Relaxed structures from a DFT study of interstitial Ru in ZrO2 (Pca21)

They can include metastable forms and reference structures, such as a clean host or a free molecule. Learned potentials proposed many of the starting structures, and made any amorphous part.

A periodic cell (O64RuZr32, charge +2), relaxed in r2SCAN:
97
Lattice="10.5722 0 0 5.2861 -10.1442 0 5.2861 0 -10.1948" pbc="T T T"
Zr 10.705 -8.93 -10.177
Zr 8.099 -1.338 -10.19
Zr 16.347 -8.957 -10.142
Ru 13.826 -8.703 -9.959
O 14.969 -10.056 -8.979
O 12.395 -10.008 -9.048
O 20.138 -10.038 -8.872
O 11.981 -5.218 -8.91
O 17.287 -5.209 -8.915
O 9.356 -4.86 -8.918
O 14.648 -4.862 -8.922
O 12.251 -0.115 -8.88
O 6.098 -2.744 -8.51
O 16.659 -7.894 -8.366
O 8.67 -7.271 -8.439
O 13.885 -7.257 -8.446
O 11.328 -2.841 -8.422
O 8.689 -2.213 -8.396
O 13.965 -2.237 -8.368
O 11.274 -7.9 -8.342
Zr 15.716 -6.232 -7.669
Zr 7.779 -3.879 -7.653
Zr 18.433 -8.904 -7.56
Zr 10.391 -6.236 -7.648
Zr 13.042 -3.879 -7.627
Zr 10.471 -1.217 -7.608
Zr 5.097 -1.282 -7.542
Zr 13.003 -8.838 -7.401
O 14.399 -9.997 -6.381
O 6.486 -5.266 -6.371
O 11.777 -5.261 -6.362
O 9.12 -4.884 -6.36
O 14.442 -4.889 -6.374
O 11.768 -0.168 -6.359
O 6.451 -0.138 -6.402
O 9.108 -10.005 -6.311
O 15.029 -7.336 -5.965
O 9.781 -7.308 -5.884
O 12.459 -2.878 -5.851
O 7.142 -2.843 -5.896
O 7.17 -7.94 -5.803
O 4.517 -2.237 -5.809
O 9.823 -2.22 -5.844
O 12.4 -7.904 -5.686
Zr 10.651 -8.961 -5.052
Zr 15.973 -8.957 -5.135
Zr 8.074 -6.253 -5.089
Zr 13.375 -6.212 -5.079
Zr 5.442 -3.916 -5.086
Zr 10.702 -3.9 -5.093
Zr 8.065 -1.204 -5.107
Zr 13.324 -1.217 -5.07
O 9.309 -9.98 -3.796
O 14.613 -9.958 -3.835
O 11.961 -5.284 -3.815
O 6.699 -5.245 -3.819
O 9.34 -4.907 -3.819
O 14.627 -4.895 -3.827
O 6.676 -0.2 -3.848
O 11.944 -0.203 -3.838
O 5.966 -7.938 -3.347
O 8.651 -7.294 -3.312
O 13.941 -7.266 -3.315
O 5.998 -2.861 -3.302
O 11.275 -2.874 -3.308
O 3.345 -2.214 -3.282
O 8.631 -2.19 -3.314
O 11.245 -7.994 -3.225
Zr 7.695 -8.979 -2.642
Zr 13.07 -8.975 -2.603
Zr 10.399 -6.281 -2.565
Zr 7.762 -3.858 -2.565
Zr 13.03 -3.907 -2.586
Zr 5.121 -1.195 -2.56
Zr 10.404 -1.171 -2.558
Zr 5.12 -6.263 -2.543
O 9.015 -10.006 -1.29
O 14.424 -9.933 -1.254
O 11.762 -5.29 -1.268
O 6.484 -5.192 -1.286
O 3.848 -4.869 -1.286
O 9.162 -4.88 -1.297
O 6.552 -0.231 -1.28
O 1.154 -0.135 -1.277
O 7.146 -7.755 -0.904
O 12.596 -7.889 -0.82
O 12.485 -2.917 -0.801
O 4.579 -2.203 -0.771
O 9.874 -2.209 -0.777
O 9.817 -7.35 -0.662
O 4.6 -7.227 -0.732
O 7.246 -2.886 -0.728
Zr 13.396 -6.207 -0.016
Zr 8.041 -6.068 -0.024
Zr 5.442 -3.862 -0.012
Zr 10.737 -3.89 -0.035
Zr 8.163 -1.216 0.001

A periodic cell (O64RuZr32, charge +4, atomic moments summing to 1.9 μB), relaxed in r2SCAN:
97
Lattice="10.5722 0 0 5.2861 -10.1442 0 5.2861 0 -10.1948" pbc="T T T"
Zr 10.713 -8.919 -10.122
Zr 16.562 -8.905 -10.055
Zr 8.034 -1.462 -10.063
Zr 13.498 -1.234 -10.141
Ru 13.936 -8.772 -9.987
O 12.574 -9.88 -9.057
O 15.107 -10.053 -9.02
O 12.021 -5.197 -8.89
O 17.318 -5.154 -8.881
O 9.398 -4.85 -8.891
O 14.676 -4.938 -8.909
O 20.316 -10.131 -8.845
O 12.446 -0.01 -8.825
O 6.27 -2.576 -8.666
O 13.932 -7.405 -8.603
O 8.737 -7.312 -8.513
O 11.416 -2.774 -8.467
O 14.086 -2.33 -8.4
O 8.779 -2.24 -8.354
O 11.353 -7.871 -8.298
O 16.737 -7.829 -8.314
Zr 10.395 -6.249 -7.633
Zr 15.745 -6.215 -7.63
Zr 7.813 -3.885 -7.612
Zr 13.055 -3.872 -7.599
Zr 10.512 -1.232 -7.562
Zr 5.156 -1.339 -7.474
Zr 18.51 -8.808 -7.405
Zr 13.038 -8.712 -7.198
O 14.389 -10.046 -6.386
O 14.446 -4.922 -6.351
O 6.462 -0.076 -6.398
O 9.106 -10.072 -6.26
O 6.475 -5.251 -6.341
O 11.763 -5.263 -6.336
O 9.107 -4.918 -6.327
O 11.755 -0.125 -6.331
O 14.807 -7.472 -6.131
O 9.624 -7.441 -5.992
O 7.036 -2.771 -5.987
O 12.405 -2.851 -5.892
O 9.779 -2.259 -5.864
O 17.619 -7.875 -5.757
O 4.454 -2.293 -5.794
O 12.274 -7.843 -5.596
Zr 15.923 -8.97 -5.119
Zr 10.682 -3.898 -5.067
Zr 8.045 -1.22 -5.099
Zr 10.599 -8.99 -5.004
Zr 8.065 -6.242 -5.031
Zr 13.356 -6.185 -5.034
Zr 5.425 -3.913 -5.044
Zr 13.296 -1.25 -5.033
O 14.582 -9.966 -3.827
O 11.946 -5.288 -3.787
O 6.691 -5.231 -3.793
O 9.344 -4.931 -3.795
O 14.605 -4.896 -3.812
O 6.643 -0.224 -3.837
O 11.9 -0.201 -3.837
O 9.268 -9.988 -3.725
O 13.967 -7.291 -3.35
O 8.64 -2.216 -3.357
O 5.959 -7.929 -3.32
O 8.657 -7.316 -3.305
O 5.999 -2.854 -3.288
O 11.294 -2.851 -3.34
O 3.36 -2.224 -3.275
O 11.23 -8.013 -3.196
Zr 7.645 -8.988 -2.672
Zr 13.064 -8.995 -2.602
Zr 13.023 -3.902 -2.581
Zr 7.774 -3.842 -2.553
Zr 5.109 -6.253 -2.526
Zr 10.423 -6.299 -2.535
Zr 5.119 -1.208 -2.508
Zr 10.392 -1.167 -2.534
O 6.51 -5.208 -1.267
O 9.181 -4.879 -1.284
O 3.871 -4.844 -1.275
O 1.11 -0.103 -1.254
O 8.91 -10.005 -1.227
O 14.398 -9.94 -1.222
O 11.768 -5.286 -1.239
O 6.533 -0.206 -1.236
O 12.663 -7.83 -0.865
O 12.455 -2.915 -0.86
O 7.264 -7.809 -0.807
O 9.855 -2.246 -0.82
O 9.878 -7.402 -0.651
O 4.66 -7.204 -0.724
O 7.234 -2.864 -0.748
O 4.526 -2.186 -0.729
Zr 13.439 -6.163 -0.002
Zr 8.044 -5.992 -0.037
Zr 10.753 -3.879 -0.024
Zr 5.468 -3.832 -0.003

A periodic cell (O64RuZr32), relaxed in r2SCAN:
97
Lattice="10.5722 0 0 5.2861 -10.1442 0 5.2861 0 -10.1948" pbc="T T T"
Zr 16.262 -8.937 -10.163
Zr 10.809 -8.961 -10.144
Zr 8.05 -1.169 -10.137
Ru 13.788 -8.595 -10.017
O 14.745 -10.002 -8.905
O 19.933 -9.942 -8.909
O 17.277 -5.279 -8.923
O 11.967 -5.233 -8.911
O 9.349 -4.868 -8.914
O 14.621 -4.859 -8.918
O 12.076 -0.186 -8.891
O 6.586 -0.401 -8.798
O 13.852 -7.273 -8.416
O 8.633 -7.239 -8.361
O 11.285 -2.875 -8.36
O 13.917 -2.2 -8.364
O 11.233 -7.983 -8.322
O 16.61 -7.946 -8.347
O 5.967 -2.965 -8.319
O 8.644 -2.215 -8.345
Zr 15.695 -6.246 -7.67
Zr 12.956 -9.047 -7.591
Zr 18.397 -8.957 -7.618
Zr 10.397 -6.25 -7.642
Zr 7.756 -3.902 -7.641
Zr 13.044 -3.88 -7.627
Zr 5.082 -1.231 -7.625
Zr 10.43 -1.209 -7.614
O 14.414 -9.995 -6.363
O 6.494 -5.295 -6.368
O 11.787 -5.267 -6.363
O 9.145 -4.897 -6.366
O 14.432 -4.902 -6.373
O 11.791 -0.195 -6.372
O 9.143 -9.988 -6.347
O 6.468 -0.211 -6.306
O 15.124 -7.288 -5.899
O 7.233 -7.979 -5.797
O 12.484 -7.951 -5.79
O 9.851 -7.277 -5.837
O 7.226 -2.913 -5.796
O 12.5 -2.892 -5.821
O 4.559 -2.231 -5.79
O 9.866 -2.203 -5.804
Zr 10.728 -8.952 -5.065
Zr 15.999 -8.967 -5.15
Zr 8.094 -6.264 -5.098
Zr 13.385 -6.266 -5.095
Zr 5.447 -3.917 -5.095
Zr 10.729 -3.902 -5.089
Zr 8.078 -1.203 -5.082
Zr 13.378 -1.21 -5.089
O 9.351 -9.97 -3.818
O 14.647 -9.958 -3.831
O 6.723 -5.26 -3.808
O 12.011 -5.258 -3.822
O 9.35 -4.883 -3.824
O 14.661 -4.901 -3.809
O 6.715 -0.188 -3.802
O 11.975 -0.209 -3.845
O 5.977 -7.942 -3.374
O 11.307 -7.957 -3.257
O 8.686 -7.282 -3.311
O 13.955 -7.264 -3.287
O 5.993 -2.856 -3.282
O 11.279 -2.885 -3.274
O 3.353 -2.191 -3.268
O 8.64 -2.165 -3.253
Zr 7.719 -8.955 -2.66
Zr 13.102 -8.975 -2.576
Zr 10.435 -6.252 -2.555
Zr 7.76 -3.853 -2.568
Zr 5.153 -6.275 -2.521
Zr 13.054 -3.886 -2.548
Zr 5.122 -1.187 -2.542
Zr 10.426 -1.173 -2.546
O 9.085 -9.934 -1.297
O 14.463 -9.947 -1.278
O 11.824 -5.241 -1.278
O 6.481 -5.145 -1.283
O 3.872 -4.862 -1.268
O 9.175 -4.802 -1.299
O 6.557 -0.208 -1.276
O 1.21 -0.141 -1.292
O 7.111 -7.678 -1.013
O 12.6 -7.928 -0.766
O 4.6 -7.245 -0.697
O 9.98 -7.157 -0.719
O 1.915 -2.859 -0.739
O 7.229 -2.861 -0.708
O 4.565 -2.152 -0.726
O 9.893 -2.166 -0.701
Zr 13.412 -6.225 -0.006
Zr 8.062 -6.05 -0.033
Zr 10.762 -3.874 -0.006
Zr 5.422 -3.83 0.001
Zr 8.135 -1.174 -0.013

A periodic cell (O64RuZr32, charge -2), relaxed in r2SCAN:
97
Lattice="10.5722 0 0 5.2861 -10.1442 0 5.2861 0 -10.1948" pbc="T T T"
Zr 18.655 -6.244 -10.177
Zr 10.684 -3.844 -10.165
Zr 10.88 -8.961 -10.139
Zr 13.32 -6.149 -10.051
O 14.598 -9.905 -8.983
O 19.889 -9.94 -8.938
O 17.241 -5.274 -8.897
O 9.298 -4.852 -8.883
O 14.595 -4.82 -8.884
O 11.981 -0.211 -8.926
O 11.902 -5.242 -8.846
O 6.569 -0.393 -8.833
O 8.623 -2.187 -8.351
O 16.531 -7.976 -8.345
O 8.569 -7.212 -8.301
O 5.949 -2.949 -8.328
O 11.261 -2.874 -8.31
O 13.887 -2.176 -8.327
O 11.139 -8.001 -8.206
O 13.841 -7.026 -8.008
Zr 18.353 -8.972 -7.666
Zr 12.968 -8.906 -7.681
Zr 10.378 -1.173 -7.669
Zr 10.352 -6.23 -7.602
Zr 15.678 -6.238 -7.603
Zr 7.725 -3.886 -7.634
Zr 13.03 -3.882 -7.596
Zr 5.084 -1.2 -7.641
O 9.145 -9.959 -6.387
O 14.423 -9.955 -6.429
O 11.802 -0.218 -6.414
O 6.5 -5.264 -6.317
O 11.775 -5.26 -6.326
O 9.121 -4.879 -6.336
O 14.448 -4.827 -6.3
O 6.491 -0.172 -6.349
O 7.241 -7.989 -5.839
O 9.863 -7.239 -5.776
O 15.189 -7.237 -5.765
O 7.212 -2.884 -5.805
O 12.503 -2.902 -5.78
O 4.589 -2.197 -5.776
O 9.869 -2.177 -5.816
O 12.511 -7.964 -5.712
Zr 16.009 -8.986 -5.174
Zr 10.732 -8.951 -5.092
Zr 8.076 -6.283 -5.072
Zr 13.418 -6.267 -5.074
Zr 10.72 -3.891 -5.072
Zr 8.072 -1.169 -5.135
Zr 13.389 -1.197 -5.116
Zr 5.441 -3.909 -5.035
O 9.349 -9.998 -3.882
O 14.614 -9.964 -3.875
O 11.947 -0.257 -3.877
O 6.75 -5.288 -3.754
O 12.015 -5.281 -3.801
O 9.356 -4.901 -3.803
O 14.689 -4.941 -3.754
O 6.701 -0.21 -3.827
O 5.954 -7.98 -3.441
O 8.681 -7.315 -3.312
O 3.353 -2.233 -3.295
O 8.609 -2.199 -3.29
O 11.274 -7.995 -3.215
O 13.942 -7.268 -3.205
O 5.994 -2.913 -3.24
O 11.261 -2.926 -3.248
Zr 7.703 -8.994 -2.627
Zr 13.08 -8.985 -2.57
Zr 5.129 -1.194 -2.579
Zr 10.381 -1.196 -2.592
Zr 10.399 -6.27 -2.54
Zr 7.764 -3.887 -2.505
Zr 13.067 -3.919 -2.533
Zr 5.201 -6.359 -2.43
O 9.197 -10.086 -1.401
O 14.455 -9.972 -1.317
O 11.799 -5.285 -1.26
O 9.158 -4.872 -1.265
O 1.174 -0.258 -1.343
O 6.561 -0.227 -1.293
O 6.923 -7.609 -1.203
O 6.451 -5.123 -1.224
O 3.843 -4.889 -1.232
O 12.566 -7.969 -0.718
O 9.937 -7.198 -0.683
O 1.897 -2.907 -0.727
O 7.217 -2.861 -0.668
O 4.549 -2.198 -0.716
O 9.847 -2.206 -0.723
O 4.548 -7.24 -0.602
Ru 8.283 -8.586 -0.091
Zr 10.875 -8.963 -0.009
Zr 10.728 -3.901 -0.008
Zr 2.737 -1.167 -0.003
Zr 8.123 -1.164 -0.021

A periodic cell (O64RuZr32, charge -1, atomic moments summing to 0.9 μB), relaxed in r2SCAN:
97
Lattice="10.5722 0 0 5.2861 -10.1442 0 5.2861 0 -10.1948" pbc="T T T"
Zr 16.174 -8.971 -10.186
Zr 18.663 -6.247 -10.19
Zr 13.321 -6.052 -10.186
Zr 10.678 -3.834 -10.177
Zr 8.046 -1.15 -10.163
Zr 10.846 -8.965 -10.121
Ru 13.656 -8.536 -10.063
O 14.663 -9.99 -8.913
O 19.899 -9.942 -8.917
O 17.244 -5.284 -8.914
O 11.929 -5.244 -8.886
O 9.312 -4.87 -8.902
O 14.589 -4.832 -8.911
O 12.013 -0.207 -8.906
O 6.568 -0.414 -8.8
O 16.568 -7.972 -8.352
O 11.182 -7.992 -8.258
O 8.592 -7.232 -8.331
O 13.873 -7.195 -8.278
O 5.942 -2.969 -8.311
O 11.258 -2.888 -8.33
O 8.623 -2.22 -8.347
O 13.886 -2.188 -8.339
Zr 15.663 -6.26 -7.655
Zr 12.942 -9.012 -7.606
Zr 18.359 -8.97 -7.643
Zr 10.365 -6.244 -7.623
Zr 7.728 -3.906 -7.636
Zr 13.027 -3.883 -7.612
Zr 5.066 -1.223 -7.624
Zr 10.393 -1.201 -7.628
O 9.131 -9.978 -6.361
O 14.406 -9.989 -6.373
O 9.125 -4.893 -6.352
O 11.784 -0.211 -6.379
O 6.483 -5.292 -6.345
O 11.772 -5.269 -6.346
O 14.422 -4.884 -6.347
O 6.462 -0.205 -6.311
O 7.225 -7.987 -5.816
O 12.486 -7.957 -5.754
O 9.846 -7.259 -5.802
O 15.134 -7.276 -5.842
O 7.211 -2.908 -5.792
O 12.491 -2.9 -5.796
O 4.557 -2.224 -5.78
O 9.855 -2.2 -5.797
Zr 15.997 -8.975 -5.15
Zr 10.718 -8.951 -5.074
Zr 8.071 -6.276 -5.088
Zr 13.387 -6.27 -5.077
Zr 5.434 -3.923 -5.074
Zr 10.717 -3.903 -5.076
Zr 8.066 -1.194 -5.093
Zr 13.372 -1.204 -5.093
O 9.342 -9.982 -3.847
O 14.628 -9.962 -3.838
O 6.724 -5.276 -3.784
O 12.001 -5.266 -3.808
O 9.339 -4.891 -3.815
O 14.664 -4.923 -3.783
O 6.701 -0.196 -3.805
O 11.963 -0.222 -3.84
O 5.963 -7.955 -3.398
O 8.671 -7.297 -3.303
O 5.985 -2.885 -3.269
O 11.259 -2.902 -3.254
O 3.343 -2.207 -3.272
O 8.62 -2.173 -3.257
O 11.284 -7.973 -3.238
O 13.936 -7.266 -3.245
Zr 7.716 -8.97 -2.612
Zr 13.084 -8.984 -2.562
Zr 5.118 -1.182 -2.557
Zr 10.406 -1.176 -2.553
Zr 5.158 -6.314 -2.479
Zr 10.409 -6.263 -2.545
Zr 7.745 -3.859 -2.547
Zr 13.05 -3.896 -2.534
O 9.18 -9.999 -1.347
O 14.46 -9.957 -1.287
O 11.802 -5.258 -1.27
O 6.451 -5.126 -1.261
O 9.159 -4.818 -1.292
O 1.207 -0.194 -1.3
O 6.56 -0.225 -1.281
O 3.844 -4.878 -1.249
O 7.008 -7.638 -1.084
O 12.556 -7.957 -0.74
O 4.559 -7.25 -0.655
O 9.942 -7.169 -0.705
O 1.905 -2.877 -0.722
O 7.218 -2.867 -0.681
O 4.552 -2.174 -0.722
O 9.87 -2.177 -0.698
Zr 10.744 -3.88 -0.003
Zr 8.12 -1.169 -0.012

A periodic cell (O64RuZr32, charge +1, atomic moments summing to 0.9 μB), relaxed in r2SCAN:
97
Lattice="10.5722 0 0 5.2861 -10.1442 0 5.2861 0 -10.1948" pbc="T T T"
Zr 10.707 -8.943 -10.171
Zr 10.715 -3.847 -10.192
Zr 8.069 -1.267 -10.157
Zr 16.282 -8.953 -10.146
Ru 13.795 -8.63 -9.994
O 14.778 -10.018 -8.908
O 19.969 -9.956 -8.9
O 17.279 -5.259 -8.918
O 11.974 -5.223 -8.908
O 9.352 -4.873 -8.916
O 14.628 -4.86 -8.915
O 12.107 -0.177 -8.88
O 6.713 -0.25 -8.847
O 11.258 -7.956 -8.361
O 8.647 -7.252 -8.383
O 13.859 -7.273 -8.412
O 6.017 -2.894 -8.378
O 11.303 -2.863 -8.373
O 8.664 -2.225 -8.368
O 13.946 -2.196 -8.357
O 16.619 -7.938 -8.346
Zr 15.702 -6.245 -7.665
Zr 18.401 -8.945 -7.601
Zr 10.404 -6.25 -7.644
Zr 7.767 -3.905 -7.638
Zr 13.054 -3.867 -7.623
Zr 5.127 -1.207 -7.636
Zr 10.446 -1.211 -7.606
Zr 12.981 -8.984 -7.511
O 14.411 -9.998 -6.351
O 6.494 -5.283 -6.371
O 11.791 -5.264 -6.364
O 9.146 -4.895 -6.364
O 14.441 -4.895 -6.374
O 11.792 -0.19 -6.36
O 9.148 -9.98 -6.343
O 6.472 -0.184 -6.316
O 15.104 -7.298 -5.907
O 7.222 -7.969 -5.794
O 12.461 -7.939 -5.767
O 9.842 -7.28 -5.847
O 7.219 -2.897 -5.818
O 12.5 -2.891 -5.817
O 4.571 -2.216 -5.82
O 9.862 -2.206 -5.81
Zr 15.996 -8.965 -5.137
Zr 8.091 -6.259 -5.095
Zr 13.384 -6.243 -5.095
Zr 5.447 -3.9 -5.102
Zr 10.727 -3.902 -5.091
Zr 8.08 -1.211 -5.07
Zr 13.381 -1.209 -5.094
Zr 10.697 -8.952 -5.048
O 9.338 -9.974 -3.806
O 14.641 -9.957 -3.819
O 6.712 -5.257 -3.815
O 11.991 -5.272 -3.821
O 9.347 -4.889 -3.821
O 14.649 -4.895 -3.822
O 6.707 -0.188 -3.806
O 11.973 -0.212 -3.832
O 5.974 -7.945 -3.36
O 8.675 -7.285 -3.311
O 13.947 -7.262 -3.297
O 5.999 -2.854 -3.289
O 11.277 -2.887 -3.271
O 3.358 -2.206 -3.279
O 8.643 -2.172 -3.253
O 11.286 -7.965 -3.24
Zr 7.713 -8.959 -2.647
Zr 13.085 -8.969 -2.578
Zr 10.416 -6.259 -2.557
Zr 7.758 -3.861 -2.572
Zr 13.048 -3.902 -2.573
Zr 5.143 -6.263 -2.544
Zr 5.122 -1.188 -2.546
Zr 10.424 -1.174 -2.542
O 9.052 -9.974 -1.283
O 14.441 -9.943 -1.264
O 11.796 -5.262 -1.273
O 6.477 -5.162 -1.284
O 3.86 -4.867 -1.275
O 9.165 -4.827 -1.296
O 6.55 -0.218 -1.269
O 1.192 -0.118 -1.261
O 7.118 -7.699 -0.977
O 12.587 -7.92 -0.769
O 1.92 -2.89 -0.757
O 4.587 -7.239 -0.723
O 9.907 -7.22 -0.688
O 7.239 -2.878 -0.709
O 4.574 -2.175 -0.737
O 9.899 -2.171 -0.705
Zr 13.395 -6.218 -0.005
Zr 8.049 -6.057 -0.026
Zr 10.743 -3.892 -0.009
Zr 8.132 -1.196 -0.001

A periodic cell (O64RuZr32, charge +3, atomic moments summing to 1 μB), relaxed in r2SCAN:
97
Lattice="10.5722 0 0 5.2861 -10.1442 0 5.2861 0 -10.1948" pbc="T T T"
Zr 10.695 -8.936 -10.151
Zr 8.092 -1.359 -10.172
Zr 13.463 -1.226 -10.175
Zr 16.425 -8.941 -10.126
Ru 13.845 -8.715 -9.908
O 12.426 -9.999 -9.026
O 15.011 -10.03 -8.977
O 12.007 -5.215 -8.9
O 17.308 -5.196 -8.9
O 9.379 -4.855 -8.906
O 14.661 -4.884 -8.916
O 12.296 -0.09 -8.865
O 20.171 -10.055 -8.843
O 13.888 -7.313 -8.476
O 6.129 -2.723 -8.522
O 8.69 -7.281 -8.444
O 11.347 -2.829 -8.426
O 13.989 -2.257 -8.366
O 8.705 -2.206 -8.392
O 11.287 -7.905 -8.314
O 16.682 -7.883 -8.348
Zr 15.741 -6.232 -7.651
Zr 10.396 -6.239 -7.636
Zr 7.799 -3.873 -7.636
Zr 13.048 -3.877 -7.608
Zr 10.482 -1.225 -7.589
Zr 18.456 -8.894 -7.519
Zr 5.104 -1.303 -7.512
Zr 12.981 -8.836 -7.339
O 14.395 -10.007 -6.371
O 6.493 -5.27 -6.363
O 14.452 -4.896 -6.37
O 6.445 -0.132 -6.376
O 9.106 -10.022 -6.276
O 11.783 -5.267 -6.348
O 9.124 -4.895 -6.347
O 11.762 -0.163 -6.346
O 15.006 -7.355 -5.984
O 9.759 -7.336 -5.892
O 12.448 -2.874 -5.853
O 7.127 -2.832 -5.902
O 9.813 -2.235 -5.854
O 7.161 -7.938 -5.772
O 4.502 -2.255 -5.791
O 12.38 -7.902 -5.646
Zr 15.969 -8.958 -5.124
Zr 8.079 -6.251 -5.071
Zr 13.384 -6.21 -5.069
Zr 5.447 -3.921 -5.077
Zr 10.7 -3.902 -5.083
Zr 8.068 -1.214 -5.09
Zr 10.635 -8.965 -5.017
Zr 13.32 -1.231 -5.048
O 9.301 -9.983 -3.751
O 14.618 -9.96 -3.822
O 11.962 -5.291 -3.804
O 6.697 -5.243 -3.811
O 9.347 -4.916 -3.81
O 14.62 -4.89 -3.821
O 6.678 -0.205 -3.832
O 11.941 -0.202 -3.831
O 5.983 -7.938 -3.309
O 8.662 -7.292 -3.285
O 13.957 -7.272 -3.316
O 6.004 -2.859 -3.292
O 11.291 -2.869 -3.312
O 3.354 -2.209 -3.256
O 8.648 -2.196 -3.316
O 11.248 -8.001 -3.194
Zr 7.698 -8.982 -2.66
Zr 13.083 -8.981 -2.595
Zr 10.422 -6.277 -2.552
Zr 7.772 -3.852 -2.575
Zr 13.036 -3.909 -2.58
Zr 5.119 -6.258 -2.539
Zr 5.138 -1.201 -2.538
Zr 10.414 -1.171 -2.54
O 11.782 -5.291 -1.253
O 6.516 -5.212 -1.279
O 3.874 -4.857 -1.278
O 9.195 -4.853 -1.3
O 6.562 -0.228 -1.261
O 1.165 -0.125 -1.262
O 9.011 -9.953 -1.234
O 14.429 -9.934 -1.233
O 12.627 -7.874 -0.819
O 7.213 -7.797 -0.8
O 12.491 -2.916 -0.804
O 9.886 -2.208 -0.769
O 4.637 -7.22 -0.722
O 7.253 -2.893 -0.73
O 4.584 -2.18 -0.747
O 9.821 -7.338 -0.605
Zr 13.422 -6.192 0
Zr 8.073 -5.988 -0.037
Zr 5.457 -3.852 -0.005
Zr 10.761 -3.882 -0.023

A periodic cell (O64RuZr32, charge +5, atomic moments summing to 2.8 μB), relaxed in r2SCAN:
97
Lattice="10.5722 0 0 5.2861 -10.1442 0 5.2861 0 -10.1948" pbc="T T T"
Zr 18.749 -6.126 -10.167
Zr 13.291 -6.008 -10.164
Zr 16.022 -3.892 -10.192
Zr 10.722 -8.933 -10.12
Zr 7.982 -1.497 -10.098
Zr 13.556 -1.277 -10.121
Zr 16.82 -8.909 -9.974
Ru 14.036 -8.815 -9.984
O 12.658 -9.845 -9.077
O 15.216 -9.976 -9.018
O 14.695 -4.989 -8.895
O 9.429 -4.839 -8.863
O 15.209 -0.139 -8.916
O 17.945 -10.074 -8.801
O 12.03 -5.148 -8.843
O 17.351 -5.118 -8.846
O 6.336 -2.548 -8.734
O 13.971 -7.433 -8.607
O 11.492 -2.666 -8.584
O 8.768 -7.333 -8.535
O 14.187 -2.424 -8.478
O 8.825 -2.218 -8.404
O 11.378 -7.846 -8.328
O 16.784 -7.779 -8.264
Zr 10.392 -6.255 -7.615
Zr 15.752 -6.2 -7.583
Zr 7.833 -3.837 -7.589
Zr 13.058 -3.827 -7.571
Zr 5.205 -1.404 -7.437
Zr 10.539 -1.318 -7.449
Zr 18.519 -8.699 -7.258
Zr 13.039 -8.696 -7.194
O 14.366 -10.07 -6.381
O 6.446 -0.041 -6.399
O 9.11 -10.111 -6.278
O 6.455 -5.19 -6.3
O 11.735 -5.196 -6.308
O 9.077 -4.95 -6.301
O 14.397 -4.946 -6.339
O 11.724 -0.018 -6.346
O 14.754 -7.487 -6.138
O 6.877 -2.659 -6.096
O 12.188 -2.655 -6.074
O 9.522 -7.5 -6.034
O 4.293 -2.398 -5.87
O 9.616 -2.359 -5.925
O 12.186 -7.774 -5.663
O 17.537 -7.793 -5.681
Zr 15.873 -8.941 -5.085
Zr 7.995 -1.215 -5.1
Zr 10.587 -8.996 -5.008
Zr 8.041 -6.211 -4.968
Zr 13.331 -6.192 -5.022
Zr 5.382 -3.895 -5.015
Zr 10.646 -3.907 -5.046
Zr 13.267 -1.24 -5.043
O 14.555 -9.994 -3.827
O 11.933 -5.288 -3.762
O 9.353 -4.942 -3.758
O 14.592 -4.912 -3.799
O 6.621 -0.214 -3.836
O 11.879 -0.191 -3.847
O 9.249 -9.99 -3.731
O 6.679 -5.218 -3.749
O 13.987 -7.336 -3.402
O 11.335 -2.814 -3.426
O 8.652 -2.257 -3.414
O 5.952 -7.945 -3.254
O 8.661 -7.321 -3.271
O 6.019 -2.824 -3.324
O 3.377 -2.248 -3.334
O 11.244 -8.006 -3.232
Zr 7.641 -9.004 -2.665
Zr 13.065 -9.008 -2.607
Zr 13.022 -3.902 -2.586
Zr 5.098 -6.258 -2.501
Zr 10.444 -6.317 -2.509
Zr 7.788 -3.842 -2.517
Zr 5.111 -1.2 -2.5
Zr 10.386 -1.175 -2.545
O 3.862 -4.835 -1.266
O 1.111 -0.131 -1.253
O 8.894 -10.054 -1.227
O 14.396 -9.954 -1.221
O 11.754 -5.287 -1.204
O 6.497 -5.224 -1.225
O 9.158 -4.964 -1.249
O 6.533 -0.198 -1.222
O 12.679 -7.766 -0.921
O 12.398 -2.909 -0.922
O 9.822 -2.32 -0.904
O 7.221 -2.852 -0.79
O 4.481 -2.209 -0.773
O 7.324 -7.875 -0.743
O 4.662 -7.206 -0.718
O 9.941 -7.554 -0.635
Zr 5.471 -3.803 -0.003
